Relaxed structures: MgCu2SbS4

In MgCu2SbS4, one Cu atom in 8 was replaced by Li or Au. All runs used one cell of 32 atoms, in which the atoms and the lattice relaxed.

MgCu2SbS4 (I-42m), relaxed in PBEsol:
{"group": "I-42m", "cell": {"a": 5.538, "c": 10.872}, "sites": [["Cu", "4d", 0, 0.5, 0.25], ["Mg", "2a", 0, 0, 0], ["S", "8i", 0.2419, 0.2419, 0.8571], ["Sb", "2b", 0, 0, 0.5]]}

Li substituting for Cu in MgCu2SbS4 (I-42m), 1 in 8, relaxed in r2SCAN:
{"group": "I-4", "cell": {"a": 7.898, "c": 22.026}, "sites": [["Cu", "2a", 0, 0, 0], ["Cu", "2b", 0, 0, 0.5], ["Cu", "2c", 0, 0.5, 0.25], ["Cu", "4e", 0, 0, 0.2506], ["Cu", "4f", 0, 0.5, 0.0004], ["Li", "2d", 0, 0.5, 0.75], ["Mg", "8g", 0.2474, 0.2475, 0.6254], ["S", "8g", 0.0033, 0.7576, 0.6903], ["S", "8g", 0.0089, 0.7504, 0.4457], ["S", "8g", 0.0109, 0.2493, 0.1966], ["S", "8g", 0.0148, 0.7491, 0.9461], ["Sb", "8g", 0.2419, 0.7522, 0.1226]]}

Li substituting for Cu in MgCu2SbS4 (I-42m), 1 in 8, relaxed in PBEsol:
{"group": "I-4", "cell": {"a": 7.849, "c": 21.835}, "sites": [["Cu", "2a", 0, 0, 0], ["Cu", "2b", 0, 0, 0.5], ["Cu", "2c", 0, 0.5, 0.25], ["Cu", "4e", 0, 0, 0.2504], ["Cu", "4f", 0, 0.5, 0.0002], ["Li", "2d", 0, 0.5, 0.75], ["Mg", "8g", 0.2473, 0.7517, 0.3753], ["S", "8g", 0.0004, 0.7582, 0.6915], ["S", "8g", 0.0071, 0.7502, 0.4469], ["S", "8g", 0.0114, 0.2494, 0.1974], ["S", "8g", 0.0126, 0.7495, 0.947], ["Sb", "8g", 0.2428, 0.752, 0.1234]]}

Au substituting for Cu in MgCu2SbS4 (I-42m), 1 in 8, relaxed in r2SCAN:
32
Lattice="5.6735 -5.5323 0 -5.6202 -5.4784 0 5.6468 -0.0269 -11.0857" pbc="T T T"
Sb 2.828 -8.044 -11.03
Sb 2.845 -2.984 -11.03
S 4.229 -9.608 -9.562
S 7.117 -6.952 -9.562
S 0.947 -6.84 -9.484
S 4.726 -4.188 -9.484
Au 2.836 -5.514 -9.186
Cu 5.673 -8.28 -8.312
Cu 8.483 -5.541 -8.348
Cu 5.647 -2.775 -7.935
S 4.35 -6.923 -6.974
S 1.323 -4.105 -6.974
S 7.206 -4.131 -6.98
S 4.087 -1.418 -6.98
Mg 2.936 -8.22 -5.454
Sb -0.04 -5.492 -5.497
Sb 5.713 -5.536 -5.497
Mg 2.737 -2.808 -5.454
S 1.453 -6.878 -4.006
S 4.22 -4.15 -4.006
S -1.405 -4.091 -3.925
S 1.405 -1.404 -3.925
Cu 0.026 -8.253 -2.84
Cu 2.836 -5.514 -2.771
Cu -2.81 -5.487 -2.702
Cu 0 -2.748 -2.649
S 1.311 -9.697 -1.62
S -1.258 -6.809 -1.62
S 4.154 -6.935 -1.54
S 1.519 -4.092 -1.54
Mg 0.195 -5.553 -0.07
Mg 5.478 -5.475 -0.07

Au substituting for Cu in MgCu2SbS4 (I-42m), 1 in 8, relaxed in PBEsol:
32
Lattice="5.6313 -5.4857 0 -5.5961 -5.4505 0 5.6137 -0.0176 -10.9242" pbc="T T T"
Sb 2.861 -7.975 -10.781
Sb 2.761 -2.969 -10.781
S 4.252 -9.604 -9.386
S 0.943 -6.813 -9.371
S 7.001 -6.826 -9.386
S 4.679 -4.131 -9.371
Au 2.811 -5.472 -8.963
Cu 5.626 -8.215 -8.173
Cu 8.425 -5.49 -8.21
Cu 5.609 -2.747 -7.833
S 4.217 -6.891 -6.965
S 1.405 -4.053 -6.965
S 7.179 -4.062 -6.902
S 4.038 -1.432 -6.902
Sb 5.644 -5.501 -5.477
Sb -0.023 -5.443 -5.477
Mg 2.898 -8.156 -5.336
Mg 2.724 -2.788 -5.336
S 1.417 -6.801 -3.904
S 4.205 -4.143 -3.904
S -1.372 -4.074 -3.845
S 1.362 -1.385 -3.845
Cu 0.013 -8.197 -2.798
Cu -2.803 -5.454 -2.719
Cu 2.811 -5.472 -2.691
Cu -0.005 -2.729 -2.592
S 1.33 -9.617 -1.625
S -1.304 -6.778 -1.625
S 4.07 -6.949 -1.504
S 1.551 -3.995 -1.504
Mg 0.176 -5.489 -0.137
Mg 5.445 -5.455 -0.137
